Relaxed structures: Al2B2N3P

In Al2B2N3P, every Al atom was replaced by Ga or In. Each began in the structure of Al2B2N3P, and the atoms and the lattice relaxed within its symmetry.

Al2B2N3P (P3m1), unstable to distortion according to a learned potential, relaxed in r2SCAN+D3(BJ) (VASP):
{"group": "P3m1", "cell": {"a": 2.656, "c": 15.136}, "sites": [["Al", "1a", 0, 0, 0.1242], ["Al", "1a", 0, 0, 0.4273], ["B", "1a", 0, 0, 0.6657], ["B", "1a", 0, 0, 0.8804], ["N", "1b", "1/3", "2/3", 0.8786], ["N", "1c", "2/3", "1/3", 0.0744], ["N", "1c", "2/3", "1/3", 0.6641], ["P", "1b", "1/3", "2/3", 0.2851]]}

Al2B2N3P (P3m1), unstable to distortion according to a learned potential, relaxed in PBE+D3(BJ) (VASP):
{"group": "P3m1", "cell": {"a": 2.646, "c": 14.952}, "sites": [["Al", "1a", 0, 0, 0.1295], ["Al", "1a", 0, 0, 0.4333], ["B", "1a", 0, 0, 0.6622], ["B", "1a", 0, 0, 0.8788], ["N", "1b", "1/3", "2/3", 0.8769], ["N", "1c", "2/3", "1/3", 0.0732], ["N", "1c", "2/3", "1/3", 0.6607], ["P", "1b", "1/3", "2/3", 0.2854]]}

Ga2B2N3P (P3m1), unstable to distortion according to a learned potential, relaxed in r2SCAN+D3(BJ) (VASP):
{"group": "P3m1", "cell": {"a": 2.62, "c": 15.693}, "sites": [["B", "1a", 0, 0, 0.6682], ["B", "1a", 0, 0, 0.8747], ["Ga", "1a", 0, 0, 0.1273], ["Ga", "1a", 0, 0, 0.4513], ["N", "1b", "1/3", "2/3", 0.873], ["N", "1c", "2/3", "1/3", 0.0591], ["N", "1c", "2/3", "1/3", 0.6669], ["P", "1b", "1/3", "2/3", 0.2795]]}

Ga2B2N3P (P3m1), unstable to distortion according to a learned potential, relaxed in PBE+D3(BJ) (VASP):
{"group": "P3m1", "cell": {"a": 2.622, "c": 15.624}, "sites": [["B", "1a", 0, 0, 0.6645], ["B", "1a", 0, 0, 0.873], ["Ga", "1a", 0, 0, 0.1319], ["Ga", "1a", 0, 0, 0.4522], ["N", "1b", "1/3", "2/3", 0.8714], ["N", "1c", "2/3", "1/3", 0.0603], ["N", "1c", "2/3", "1/3", 0.6634], ["P", "1b", "1/3", "2/3", 0.2833]]}

In2B2N3P (P3m1), unstable to distortion according to a learned potential, relaxed in r2SCAN+D3(BJ) (VASP):
{"group": "P3m1", "cell": {"a": 2.703, "c": 16.637}, "sites": [["B", "1a", 0, 0, 0.6718], ["B", "1a", 0, 0, 0.8676], ["In", "1a", 0, 0, 0.1325], ["In", "1a", 0, 0, 0.4581], ["N", "1b", "1/3", "2/3", 0.8659], ["N", "1c", "2/3", "1/3", 0.0429], ["N", "1c", "2/3", "1/3", 0.6705], ["P", "1b", "1/3", "2/3", 0.2906]]}

Ga2B2N3P (P3m1), held on the lattice of Al2B2N3P, relaxed in r2SCAN+D3(BJ) (VASP):
{"group": "P3m1", "cell": {"a": 2.655, "c": 15.171}, "sites": [["B", "1a", 0, 0, 0.6649], ["B", "1a", 0, 0, 0.8752], ["Ga", "1a", 0, 0, 0.1275], ["Ga", "1a", 0, 0, 0.4492], ["N", "1b", "1/3", "2/3", 0.8733], ["N", "1c", "2/3", "1/3", 0.062], ["N", "1c", "2/3", "1/3", 0.6635], ["P", "1b", "1/3", "2/3", 0.2844]]}

Ga2B2N3P (P3m1), held on the lattice of Al2B2N3P, relaxed in PBE+D3(BJ) (VASP):
{"group": "P3m1", "cell": {"a": 2.642, "c": 14.991}, "sites": [["B", "1a", 0, 0, 0.6635], ["B", "1a", 0, 0, 0.8723], ["Ga", "1a", 0, 0, 0.1306], ["Ga", "1a", 0, 0, 0.455], ["N", "1b", "1/3", "2/3", 0.8704], ["N", "1c", "2/3", "1/3", 0.0592], ["N", "1c", "2/3", "1/3", 0.6624], ["P", "1b", "1/3", "2/3", 0.2868]]}
